Relaxed structures: HfSnO4

Biaxial strain was applied to HfSnO4 in the (110) plane. Positive strain is tensile. The atoms and the rest of the lattice relaxed, so that the only stress is the imposed one.

HfSnO4 (I-4m2), relaxed in vdW-DF3-opt2 (Quantum ESPRESSO):
{"group": "I-4m2", "cell": {"a": 3.979, "c": 10.693}, "sites": [["Hf", "2a", 0, 0, 0], ["O", "4e", 0, 0, 0.2004], ["O", "4f", 0, 0.5, 0.0512], ["Sn", "2c", 0, 0.5, 0.25]]}

HfSnO4 (I-4m2), -0.8% biaxial strain in the (110) plane, relaxed in r2SCAN (VASP):
{"group": "F222", "cell": {"a": 5.555, "b": 5.654, "c": 10.499}, "sites": [["Hf", "4a", 0, 0, 0], ["O", "8g", 0, 0, 0.2024], ["O", "8h", 0.25, 0.25, 0.5502], ["Sn", "4d", 0.25, 0.25, 0.75]]}

HfSnO4 (I-4m2), -0.8% biaxial strain in the (110) plane, relaxed in PBEsol (VASP):
{"group": "F222", "cell": {"a": 5.544, "b": 5.645, "c": 10.568}, "sites": [["Hf", "4a", 0, 0, 0], ["O", "8g", 0, 0, 0.2007], ["O", "8h", 0.25, 0.25, 0.5507], ["Sn", "4d", 0.25, 0.25, 0.75]]}

HfSnO4 (I-4m2), -0.8% biaxial strain in the (110) plane, relaxed in vdW-DF3-opt2 (Quantum ESPRESSO):
{"group": "F222", "cell": {"a": 5.582, "b": 5.682, "c": 10.607}, "sites": [["Hf", "4a", 0, 0, 0], ["O", "8g", 0, 0, 0.2014], ["O", "8h", 0.25, 0.25, 0.5504], ["Sn", "4d", 0.25, 0.25, 0.75]]}

HfSnO4 (I-4m2), +0.8% biaxial strain in the (110) plane, relaxed in r2SCAN (VASP):
{"group": "F222", "cell": {"a": 5.545, "b": 5.644, "c": 10.669}, "sites": [["Hf", "4a", 0, 0, 0], ["O", "8g", 0, 0, 0.2005], ["O", "8h", 0.25, 0.25, 0.0517], ["Sn", "4c", 0.25, 0.25, 0.25]]}

HfSnO4 (I-4m2), +0.8% biaxial strain in the (110) plane, relaxed in PBEsol (VASP):
{"group": "F222", "cell": {"a": 5.533, "b": 5.634, "c": 10.738}, "sites": [["Hf", "4a", 0, 0, 0], ["O", "8g", 0, 0, 0.1988], ["O", "8h", 0.25, 0.25, 0.0522], ["Sn", "4c", 0.25, 0.25, 0.25]]}

HfSnO4 (I-4m2), +0.8% biaxial strain in the (110) plane, relaxed in vdW-DF3-opt2 (Quantum ESPRESSO):
{"group": "F222", "cell": {"a": 5.57, "b": 5.672, "c": 10.778}, "sites": [["Hf", "4a", 0, 0, 0], ["O", "8g", 0, 0, 0.1995], ["O", "8h", 0.25, 0.25, 0.0519], ["Sn", "4c", 0.25, 0.25, 0.25]]}

HfSnO4 (I-4m2), +1.6% biaxial strain in the (110) plane, relaxed in r2SCAN (VASP):
{"group": "F222", "cell": {"a": 5.49, "b": 5.689, "c": 10.753}, "sites": [["Hf", "4a", 0, 0, 0], ["O", "8g", 0, 0, 0.1996], ["O", "8h", 0.25, 0.25, 0.0524], ["Sn", "4c", 0.25, 0.25, 0.25]]}

HfSnO4 (I-4m2), +1.6% biaxial strain in the (110) plane, relaxed in PBEsol (VASP):
{"group": "F222", "cell": {"a": 5.477, "b": 5.678, "c": 10.824}, "sites": [["Hf", "4a", 0, 0, 0], ["O", "8g", 0, 0, 0.1979], ["O", "8h", 0.25, 0.25, 0.0528], ["Sn", "4c", 0.25, 0.25, 0.25]]}

HfSnO4 (I-4m2), +1.6% biaxial strain in the (110) plane, relaxed in vdW-DF3-opt2 (Quantum ESPRESSO):
{"group": "F222", "cell": {"a": 5.514, "b": 5.717, "c": 10.864}, "sites": [["Hf", "4a", 0, 0, 0], ["O", "8g", 0, 0, 0.1985], ["O", "8h", 0.25, 0.25, 0.0526], ["Sn", "4c", 0.25, 0.25, 0.25]]}

HfSnO4 (I-4m2), +1.6% biaxial strain in the (110) plane, other dimensions held, relaxed in r2SCAN (VASP):
{"group": "F222", "cell": {"a": 5.599, "b": 5.689, "c": 10.753}, "sites": [["Hf", "4a", 0, 0, 0], ["O", "8g", 0, 0, 0.1996], ["O", "8h", 0.25, 0.25, 0.0521], ["Sn", "4c", 0.25, 0.25, 0.25]]}

HfSnO4 (I-4m2), +1.6% biaxial strain in the (110) plane, other dimensions held, relaxed in PBEsol (VASP):
{"group": "F222", "cell": {"a": 5.589, "b": 5.678, "c": 10.824}, "sites": [["Hf", "4a", 0, 0, 0], ["O", "8g", 0, 0, 0.1979], ["O", "8h", 0.25, 0.25, 0.0524], ["Sn", "4c", 0.25, 0.25, 0.25]]}

HfSnO4 (I-4m2), +1.6% biaxial strain in the (110) plane, other dimensions held, relaxed in vdW-DF3-opt2 (Quantum ESPRESSO):
{"group": "F222", "cell": {"a": 5.627, "b": 5.717, "c": 10.864}, "sites": [["Hf", "4a", 0, 0, 0], ["O", "8g", 0, 0, 0.1985], ["O", "8h", 0.25, 0.25, 0.0522], ["Sn", "4c", 0.25, 0.25, 0.25]]}
